Relaxed structures: MgIrGe

In MgIrGe, one Ir atom in 8 was replaced by Mn or Cu. All runs used one cell of 24 atoms, in which the atoms and the lattice relaxed.

MgIrGe (P4/nmm), relaxed in HSE06:
{"group": "P4/nmm", "origin": 2, "cell": {"a": 4.092, "c": 6.122}, "sites": [["Ge", "2c", 0.25, 0.25, 0.7596], ["Ir", "2a", 0.25, 0.75, 0], ["Mg", "2c", 0.25, 0.25, 0.3115]]}

MgIrGe (P4/nmm), relaxed in HSE03:
{"group": "P4/nmm", "origin": 2, "cell": {"a": 4.095, "c": 6.127}, "sites": [["Ge", "2c", 0.25, 0.25, 0.7594], ["Ir", "2a", 0.25, 0.75, 0], ["Mg", "2c", 0.25, 0.25, 0.3115]]}

Mn substituting for Ir in MgIrGe (P4/nmm), 1 in 8, spin-polarized, relaxed in r2SCAN:
{"group": "I-4m2", "cell": {"a": 8.128, "c": 12.413}, "sites": [["Ge", "8i", 0, 0.2508, 0.6175], ["Ge", "8i", 0, 0.2516, 0.1267], ["Ir", "2b", 0, 0, 0.5], ["Ir", "4f", 0, 0.5, 0.0016], ["Ir", "8g", 0.2429, 0.2429, 0], ["Mg", "8i", 0, 0.2521, 0.3455], ["Mg", "8i", 0, 0.2523, 0.8403], ["Mn", "2a", 0, 0, 0]]}

Mn substituting for Ir in MgIrGe (P4/nmm), 1 in 8, spin-polarized, relaxed in PBEsol:
{"group": "I-4m2", "cell": {"a": 8.102, "c": 12.346}, "sites": [["Ge", "8i", 0, 0.2453, 0.1234], ["Ge", "8i", 0, 0.2496, 0.6188], ["Ir", "2b", 0, 0, 0.5], ["Ir", "4f", 0, 0.5, 0.0004], ["Ir", "8g", 0.2453, 0.2453, 0], ["Mg", "8i", 0, 0.2501, 0.8408], ["Mg", "8i", 0, 0.2543, 0.3436], ["Mn", "2a", 0, 0, 0]]}

Mn substituting for Ir in MgIrGe (P4/nmm), 1 in 8, spin-polarized, relaxed in HSE06:
{"group": "I-4m2", "cell": {"a": 8.12, "c": 12.474}, "sites": [["Ge", "8i", 0, 0.2522, 0.6155], ["Ge", "8i", 0, 0.2566, 0.1279], ["Ir", "2b", 0, 0, 0.5], ["Ir", "4f", 0, 0.5, 0.0041], ["Ir", "8g", 0.2424, 0.2424, 0], ["Mg", "8i", 0, 0.2485, 0.3456], ["Mg", "8i", 0, 0.2562, 0.8391], ["Mn", "2a", 0, 0, 0]]}

Mn substituting for Ir in MgIrGe (P4/nmm), 1 in 8, spin-polarized, relaxed in HSE03:
{"group": "I-4m2", "cell": {"a": 8.127, "c": 12.478}, "sites": [["Ge", "8i", 0, 0.252, 0.6157], ["Ge", "8i", 0, 0.2564, 0.1279], ["Ir", "2b", 0, 0, 0.5], ["Ir", "4f", 0, 0.5, 0.0038], ["Ir", "8g", 0.2425, 0.2425, 0], ["Mg", "8i", 0, 0.2487, 0.3456], ["Mg", "8i", 0, 0.2559, 0.8392], ["Mn", "2a", 0, 0, 0]]}

Cu substituting for Ir in MgIrGe (P4/nmm), 1 in 8, relaxed in r2SCAN:
{"group": "I-4m2", "cell": {"a": 8.19, "c": 12.244}, "sites": [["Cu", "2a", 0, 0, 0], ["Ge", "8i", 0, 0.2484, 0.6213], ["Ge", "8i", 0, 0.2498, 0.1205], ["Ir", "2b", 0, 0, 0.5], ["Ir", "4f", 0, 0.5, 0.5001], ["Ir", "8g", 0.2497, 0.2497, 0], ["Mg", "8i", 0, 0.2479, 0.8457], ["Mg", "8i", 0, 0.2529, 0.3431]]}

Cu substituting for Ir in MgIrGe (P4/nmm), 1 in 8, relaxed in PBEsol:
{"group": "I-4m2", "cell": {"a": 8.142, "c": 12.281}, "sites": [["Cu", "2a", 0, 0, 0], ["Ge", "8i", 0, 0.2488, 0.6212], ["Ge", "8i", 0, 0.2497, 0.1209], ["Ir", "2b", 0, 0, 0.5], ["Ir", "4f", 0, 0.5, 0.0003], ["Ir", "8g", 0.249, 0.249, 0], ["Mg", "8i", 0, 0.2481, 0.8442], ["Mg", "8i", 0, 0.2522, 0.3421]]}

Cu substituting for Ir in MgIrGe (P4/nmm), 1 in 8, relaxed in HSE06:
{"group": "I-4m2", "cell": {"a": 8.198, "c": 12.223}, "sites": [["Cu", "2a", 0, 0, 0], ["Ge", "8i", 0, 0.2474, 0.6207], ["Ge", "8i", 0, 0.2503, 0.1182], ["Ir", "2b", 0, 0, 0.5], ["Ir", "4f", 0, 0.5, 0.501], ["Ir", "8g", 0.2486, 0.2486, 0.5], ["Mg", "8i", 0, 0.2479, 0.8459], ["Mg", "8i", 0, 0.2536, 0.3424]]}

Cu substituting for Ir in MgIrGe (P4/nmm), 1 in 8, relaxed in HSE03:
{"group": "I-4m2", "cell": {"a": 8.201, "c": 12.241}, "sites": [["Cu", "2a", 0, 0, 0], ["Ge", "8i", 0, 0.2476, 0.6207], ["Ge", "8i", 0, 0.2505, 0.1187], ["Ir", "2b", 0, 0, 0.5], ["Ir", "4f", 0, 0.5, 0.5007], ["Ir", "8g", 0.249, 0.249, 0.5], ["Mg", "8i", 0, 0.2481, 0.8458], ["Mg", "8i", 0, 0.2532, 0.3425]]}
